Relaxed structures: FeRh2Al3

One point defect at a time was put into FeRh2Al3: Fe vacancy; Rh vacancy; Fe-on-Rh antisite. The perfect cell has 24 atoms. Its lattice was held, and the atoms relaxed.

A neutral Fe vacancy in FeRh2Al3 (P4/mmm), 24-atom cell, relaxed in r2SCAN:
{"group": "I4/mmm", "cell": {"a": 5.86, "c": 17.615}, "sites": [["Al", "8f", 0.25, 0.25, 0.25], ["Al", "16m", 0.2497, 0.2497, 0.0763], ["Fe", "2b", 0, 0, 0.5], ["Fe", "4c", 0, 0.5, 0], ["Rh", "4e", 0, 0, 0.1646], ["Rh", "4e", 0, 0, 0.3355], ["Rh", "8g", 0, 0.5, 0.164]]}

A neutral Fe vacancy in FeRh2Al3 (P4/mmm), 24-atom cell, relaxed in PBEsol:
{"group": "I4/mmm", "cell": {"a": 5.847, "c": 17.605}, "sites": [["Al", "8f", 0.25, 0.25, 0.25], ["Al", "16m", 0.2493, 0.2493, 0.0764], ["Fe", "2b", 0, 0, 0.5], ["Fe", "4c", 0, 0.5, 0], ["Rh", "4e", 0, 0, 0.1647], ["Rh", "4e", 0, 0, 0.3355], ["Rh", "8g", 0, 0.5, 0.164]]}

A neutral Rh vacancy in FeRh2Al3 (P4/mmm), 24-atom cell, relaxed in r2SCAN:
{"group": "I4mm", "cell": {"a": 5.86, "c": 17.615}, "sites": [["Al", "8c", 0.2477, 0.2477, 0.2495], ["Al", "8c", 0.2486, 0.2486, 0.0762], ["Al", "8c", 0.2492, 0.2492, 0.424], ["Fe", "2a", 0, 0, 0.5007], ["Fe", "2a", 0, 0, 0.9995], ["Fe", "4b", 0, 0.5, 0.0014], ["Rh", "2a", 0, 0, 0.3343], ["Rh", "2a", 0, 0, 0.665], ["Rh", "2a", 0, 0, 0.835], ["Rh", "4b", 0, 0.5, 0.1651], ["Rh", "4b", 0, 0.5, 0.3343]]}

A neutral Rh vacancy in FeRh2Al3 (P4/mmm), 24-atom cell, relaxed in PBEsol:
{"group": "I4mm", "cell": {"a": 5.847, "c": 17.605}, "sites": [["Al", "8c", 0.2471, 0.2471, 0.2493], ["Al", "8c", 0.2475, 0.2475, 0.0769], ["Al", "8c", 0.2491, 0.2491, 0.4235], ["Fe", "2a", 0, 0, 0.501], ["Fe", "2a", 0, 0, 0.9992], ["Fe", "4b", 0, 0.5, 0.0016], ["Rh", "2a", 0, 0, 0.3346], ["Rh", "2a", 0, 0, 0.665], ["Rh", "2a", 0, 0, 0.8346], ["Rh", "4b", 0, 0.5, 0.1651], ["Rh", "4b", 0, 0.5, 0.334]]}

A neutral Fe-on-Rh antisite in FeRh2Al3 (P4/mmm), 24-atom cell, spin-polarized, relaxed in r2SCAN (doubtful):
{"group": "I4mm", "cell": {"a": 5.86, "c": 17.615}, "sites": [["Al", "8c", 0.2377, 0.2377, 0.0812], ["Al", "8c", 0.2438, 0.2438, 0.9208], ["Al", "8c", 0.2451, 0.2451, 0.248], ["Fe", "2a", 0, 0, 0.1676], ["Fe", "2a", 0, 0, 0.502], ["Fe", "2a", 0, 0, 0.9992], ["Fe", "4b", 0, 0.5, 0.0003], ["Rh", "2a", 0, 0, 0.3376], ["Rh", "2a", 0, 0, 0.6621], ["Rh", "2a", 0, 0, 0.8309], ["Rh", "4b", 0, 0.5, 0.1653], ["Rh", "4b", 0, 0.5, 0.3345]]}

A neutral Fe-on-Rh antisite in FeRh2Al3 (P4/mmm), 24-atom cell, spin-polarized, relaxed in PBEsol:
{"group": "I4mm", "cell": {"a": 5.847, "c": 17.605}, "sites": [["Al", "8c", 0.2446, 0.2446, 0.0789], ["Al", "8c", 0.2454, 0.2454, 0.2482], ["Al", "8c", 0.2493, 0.2493, 0.923], ["Fe", "2a", 0, 0, 0.0001], ["Fe", "2a", 0, 0, 0.1648], ["Fe", "2a", 0, 0, 0.5016], ["Fe", "4b", 0, 0.5, 0.0002], ["Rh", "2a", 0, 0, 0.3357], ["Rh", "2a", 0, 0, 0.6644], ["Rh", "2a", 0, 0, 0.8335], ["Rh", "4b", 0, 0.5, 0.1649], ["Rh", "4b", 0, 0.5, 0.3348]]}
